Computed properties of Mg3HgS3Se (Pm)

Mg3HgS3Se was derived from Cd3HgS3Se (Pm; itself made from CdS by substitution) by replacing Cd by Mg.

Method
Structure relaxed by PBEsol in the program VASP. Relaxed separately: the machine-learned potential PET-OMat-S+D3(BJ).

Computing times, on virtual CPUs of a shared server
Method | k-points | One run
PBEsol (VASP) | 4×6×3 | 85 s on 1 CPU
PET-OMat-S+D3(BJ) | n/a | under 1 s on 1 CPU
One run is the wall time to compute the 8-atom cell from scratch, at fixed geometry with those k-points, plus any analysis of its bands, orbitals and charges, which differs between methods.

Spin-orbit coupling is left out of the properties listed below, though the crystal holds Hg. The formation energy's elemental references include the S8 molecule.

Structure
Monoclinic, Pm (No. 6), with a = 6.624 Å, b = 4.107 Å, c = 7.072 Å, β = 90.1°
S 1b (0.621, 1/2, 0.172), 1a (0.126, 0, 0.319), 1a (0.608, 0, 0.662)
Se 1b (0.133, 1/2, 0.846)
Mg 1b (0.522, 1/2, 0.835), 1b (0.991, 1/2, 0.181), 1a (0.498, 0, 0.329)
Hg 1a (0.993, 0, 0.656)

Hg has 2 S at 2.54 to 2.55 and 2 Se at 2.62 Å.

Stability
At 0 K, PET-OMat-S+D3(BJ) finds no imaginary vibration in a supercell of 32 atoms.

Properties
Property | PBEsol | PET-OMat-S+D3(BJ)
Band gap (eV) | 1.31 | n/a
Formation energy (eV/atom) | −1.071 | −1.123
Volume per atom (Å³) | 24.04 | 23.93
Bulk modulus (GPa) | n/a | 55
Harmonic-mean electron mass (m_e) | 0.180 | n/a
Harmonic-mean hole mass (m_e) | 0.42 | n/a

In PBEsol the gap is direct; the valence edge is mainly Se p.